Relaxed structures: AgCuAl2O4

One point defect at a time was put into AgCuAl2O4: Cu-on-Al antisite; Ag vacancy. The perfect cell has 32 atoms. Its lattice was held, and the atoms relaxed.

AgCuAl2O4 (P-6m2), relaxed in PBE (VASP):
{"group": "P-6m2", "cell": {"a": 2.901, "c": 11.877}, "sites": [["Ag", "1a", 0, 0, 0], ["Al", "2i", "2/3", "1/3", 0.2601], ["Cu", "1d", "1/3", "2/3", 0.5], ["O", "2g", 0, 0, 0.1791], ["O", "2h", "1/3", "2/3", 0.3415]]}

A neutral Cu-on-Al antisite in AgCuAl2O4 (P-6m2), 32-atom cell, spin-polarized, relaxed in PBE (VASP):
{"group": "P3m1", "cell": {"a": 5.802, "c": 11.877}, "sites": [["Ag", "1c", "2/3", "1/3", 0.0002], ["Ag", "3d", 0.1672, 0.3344, 0], ["Al", "1a", 0, 0, 0.26], ["Al", "3d", 0.0001, 0.5, 0.7404], ["Al", "3d", 0.0001, 0.5, 0.2598], ["Cu", "1a", 0, 0, 0.7396], ["Cu", "1b", "1/3", "2/3", 0.4997], ["Cu", "3d", 0.3406, 0.1703, 0.5], ["O", "1b", "1/3", "2/3", 0.3418], ["O", "1b", "1/3", "2/3", 0.6563], ["O", "1c", "2/3", "1/3", 0.1798], ["O", "1c", "2/3", "1/3", 0.8222], ["O", "3d", 0.1665, 0.3329, 0.1798], ["O", "3d", 0.1743, 0.3487, 0.8228], ["O", "3d", 0.3333, 0.1666, 0.342], ["O", "3d", 0.3497, 0.1749, 0.6554]]}

A neutral Ag vacancy in AgCuAl2O4 (P-6m2), 32-atom cell, spin-polarized, relaxed in PBE (VASP):
{"group": "P-6m2", "cell": {"a": 5.802, "c": 11.877}, "sites": [["Ag", "3j", 0.1664, 0.3329, 0], ["Al", "2g", 0, 0, 0.2595], ["Al", "6n", 0.5027, 0.0053, 0.2565], ["Cu", "1d", "1/3", "2/3", 0.5], ["Cu", "3k", 0.328, 0.164, 0.5], ["O", "2h", "1/3", "2/3", 0.3423], ["O", "2i", "2/3", "1/3", 0.1831], ["O", "6n", 0.1662, 0.3324, 0.1792], ["O", "6n", 0.3295, 0.1647, 0.3441]]}
